Relaxed structures: Ti2IrSi2

In Ti2IrSi2, one Ir atom in 6 was replaced by Mn or Ru. All runs used one cell of 30 atoms, in which the atoms and the lattice relaxed.

Ti2IrSi2 (C2/m), relaxed in r2SCAN+rVV10:
{"group": "C2/m", "cell": {"a": 9.718, "b": 3.855, "c": 8.971, "beta": 118.05}, "sites": [["Ir", "4i", 0.219, 0.5, 0.8656], ["Si", "4i", 0.0304, 0.5, 0.3831], ["Si", "4i", 0.1338, 0.5, 0.0779], ["Ti", "4i", 0.0097, 0, 0.1814], ["Ti", "4i", 0.1799, 0, 0.5986]]}

Mn substituting for Ir in Ti2IrSi2 (C2/m), 1 in 6, relaxed in r2SCAN:
30
Lattice="4.8299 -5.7931 -0.0106 -4.8299 -5.7931 0.0106 4.1909 0 -7.945" pbc="T T T"
Si 5.205 -9.714 -7.288
Si 5.172 -5.793 -7.324
Si 5.205 -1.873 -7.288
Ir 6.347 -7.732 -6.893
Mn 1.568 -5.793 -6.932
Ir 6.347 -3.854 -6.893
Ti 3.445 -7.648 -6.539
Ti -1.265 -5.793 -6.501
Ti 3.445 -3.938 -6.539
Si 2.882 -9.647 -4.91
Si 2.785 -5.793 -4.928
Si 2.882 -1.939 -4.91
Ti 5.584 -5.793 -4.758
Ti 0.772 -7.708 -4.748
Ti 0.772 -3.879 -4.748
Ti 3.425 -7.709 -3.198
Ti -1.41 -5.793 -3.182
Ti 3.425 -3.877 -3.198
Si 1.316 -9.653 -3.049
Si 1.297 -5.793 -3.028
Si 1.316 -1.933 -3.049
Ti 0.675 -7.735 -1.42
Ti 5.534 -5.793 -1.412
Ti 0.675 -3.852 -1.42
Ir -2.157 -7.719 -1.054
Ir 2.683 -5.793 -1.064
Ir -2.157 -3.868 -1.054
Si -0.959 -9.654 -0.618
Si -0.984 -5.793 -0.616
Si -0.959 -1.933 -0.618

Mn substituting for Ir in Ti2IrSi2 (C2/m), 1 in 6, relaxed in PBEsol:
30
Lattice="4.8088 -5.7701 0.0039 -4.8088 -5.7701 -0.0039 4.1489 0 -7.884" pbc="T T T"
Si 5.15 -9.675 -7.215
Si 5.119 -5.77 -7.25
Si 5.15 -1.866 -7.215
Mn 1.532 -5.77 -6.879
Ir 6.301 -7.701 -6.829
Ir 6.301 -3.839 -6.829
Ti 3.418 -7.632 -6.494
Ti -1.286 -5.77 -6.469
Ti 3.418 -3.908 -6.494
Si 2.869 -9.609 -4.869
Si 2.776 -5.77 -4.896
Si 2.869 -1.931 -4.869
Ti 0.763 -7.671 -4.719
Ti 5.553 -5.77 -4.712
Ti 0.763 -3.869 -4.719
Ti 3.391 -7.676 -3.168
Ti -1.422 -5.77 -3.163
Ti 3.391 -3.864 -3.168
Si 1.286 -9.613 -3.028
Si 1.274 -5.77 -3.006
Si 1.286 -1.927 -3.028
Ti 0.671 -7.701 -1.403
Ti 5.505 -5.77 -1.391
Ti 0.671 -3.839 -1.403
Ir -2.157 -7.686 -1.054
Ir 2.668 -5.77 -1.05
Ir -2.157 -3.854 -1.054
Si -0.948 -9.612 -0.63
Si -0.975 -5.77 -0.621
Si -0.948 -1.928 -0.63

Mn substituting for Ir in Ti2IrSi2 (C2/m), 1 in 6, relaxed in r2SCAN+rVV10:
30
Lattice="4.8195 -5.7803 -0.0075 -4.8195 -5.7803 0.0075 4.1769 0 -7.9253" pbc="T T T"
Si 5.186 -9.693 -7.266
Si 5.152 -5.78 -7.303
Si 5.186 -1.868 -7.266
Ir 6.329 -7.714 -6.873
Mn 1.561 -5.78 -6.915
Ir 6.329 -3.846 -6.873
Ti 3.434 -7.634 -6.524
Ti -1.27 -5.78 -6.489
Ti 3.434 -3.926 -6.524
Si 2.875 -9.625 -4.896
Si 2.779 -5.78 -4.915
Si 2.875 -1.935 -4.896
Ti 0.766 -7.691 -4.737
Ti 5.568 -5.78 -4.745
Ti 0.766 -3.87 -4.737
Ti 3.416 -7.691 -3.189
Ti -1.408 -5.78 -3.175
Ti 3.416 -3.869 -3.189
Si 1.308 -9.632 -3.042
Si 1.29 -5.78 -3.022
Si 1.308 -1.929 -3.042
Ti 0.674 -7.717 -1.415
Ti 5.522 -5.78 -1.405
Ti 0.674 -3.844 -1.415
Ir -2.154 -7.702 -1.053
Ir 2.676 -5.78 -1.061
Ir -2.154 -3.859 -1.053
Si -0.954 -9.632 -0.619
Si -0.981 -5.78 -0.618
Si -0.954 -1.929 -0.619

Ru substituting for Ir in Ti2IrSi2 (C2/m), 1 in 6, relaxed in r2SCAN:
30
Lattice="4.8556 -5.8041 -0.007 -4.8556 -5.8041 0.007 4.2071 0 -7.9465" pbc="T T T"
Si 5.19 -9.68 -7.311
Si 5.186 -5.804 -7.322
Si 5.19 -1.928 -7.311
Ir 6.38 -7.737 -6.886
Ru 1.518 -5.804 -6.911
Ir 6.38 -3.871 -6.886
Ti 3.513 -7.719 -6.522
Ti -1.309 -5.804 -6.5
Ti 3.513 -3.889 -6.522
Si 2.892 -9.669 -4.904
Si 2.854 -5.804 -4.917
Si 2.892 -1.939 -4.904
Ti 5.621 -5.804 -4.756
Ti 0.77 -7.742 -4.748
Ti 0.77 -3.866 -4.748
Ti 3.44 -7.728 -3.198
Ti -1.417 -5.804 -3.185
Ti 3.44 -3.88 -3.198
Si 1.321 -9.674 -3.043
Si 1.317 -5.804 -3.037
Si 1.321 -1.934 -3.043
Ti 0.679 -7.743 -1.427
Ti 5.536 -5.804 -1.438
Ti 0.679 -3.865 -1.427
Ir -2.17 -7.736 -1.06
Ir 2.696 -5.804 -1.063
Ir -2.17 -3.872 -1.06
Si -0.974 -9.668 -0.625
Si -0.978 -5.804 -0.624
Si -0.974 -1.94 -0.625

Ru substituting for Ir in Ti2IrSi2 (C2/m), 1 in 6, relaxed in PBEsol:
30
Lattice="4.8296 -5.7876 0.0072 -4.8296 -5.7876 -0.0072 4.1615 0 -7.8865" pbc="T T T"
Si 5.134 -9.654 -7.235
Si 5.128 -5.788 -7.248
Si 5.134 -1.921 -7.235
Ru 1.494 -5.788 -6.864
Ir 6.328 -7.715 -6.825
Ir 6.328 -3.86 -6.825
Ti 3.472 -7.7 -6.48
Ti -1.327 -5.788 -6.471
Ti 3.472 -3.875 -6.48
Si 2.876 -9.641 -4.864
Si 2.84 -5.788 -4.88
Si 2.876 -1.934 -4.864
Ti 0.759 -7.72 -4.716
Ti 5.584 -5.788 -4.711
Ti 0.759 -3.855 -4.716
Ti 3.404 -7.706 -3.169
Ti -1.426 -5.788 -3.171
Ti 3.404 -3.87 -3.169
Si 1.29 -9.647 -3.022
Si 1.287 -5.788 -3.017
Si 1.29 -1.929 -3.022
Ti 0.676 -7.721 -1.409
Ti 5.506 -5.788 -1.409
Ti 0.676 -3.855 -1.409
Ir -2.165 -7.714 -1.061
Ir 2.676 -5.788 -1.05
Ir -2.165 -3.861 -1.061
Si -0.961 -9.64 -0.639
Si -0.967 -5.788 -0.638
Si -0.961 -1.935 -0.639

Ru substituting for Ir in Ti2IrSi2 (C2/m), 1 in 6, relaxed in r2SCAN+rVV10:
30
Lattice="4.845 -5.7917 -0.0043 -4.845 -5.7917 0.0043 4.1936 0 -7.9273" pbc="T T T"
Si 5.172 -9.659 -7.29
Si 5.168 -5.792 -7.302
Si 5.172 -1.924 -7.29
Ir 6.362 -7.721 -6.867
Ru 1.511 -5.792 -6.895
Ir 6.362 -3.863 -6.867
Ti 3.501 -7.704 -6.507
Ti -1.311 -5.792 -6.488
Ti 3.501 -3.88 -6.507
Si 2.885 -9.648 -4.89
Si 2.848 -5.792 -4.904
Si 2.885 -1.935 -4.89
Ti 0.766 -7.726 -4.738
Ti 5.605 -5.792 -4.743
Ti 0.766 -3.858 -4.738
Ti 3.432 -7.711 -3.189
Ti -1.415 -5.792 -3.178
Ti 3.432 -3.872 -3.189
Si 1.314 -9.653 -3.037
Si 1.31 -5.792 -3.031
Si 1.314 -1.93 -3.037
Ti 0.678 -7.726 -1.423
Ti 5.524 -5.792 -1.431
Ti 0.678 -3.857 -1.423
Ir -2.166 -7.72 -1.059
Ir 2.689 -5.792 -1.06
Ir -2.166 -3.864 -1.059
Si -0.969 -9.647 -0.626
Si -0.974 -5.792 -0.625
Si -0.969 -1.936 -0.626
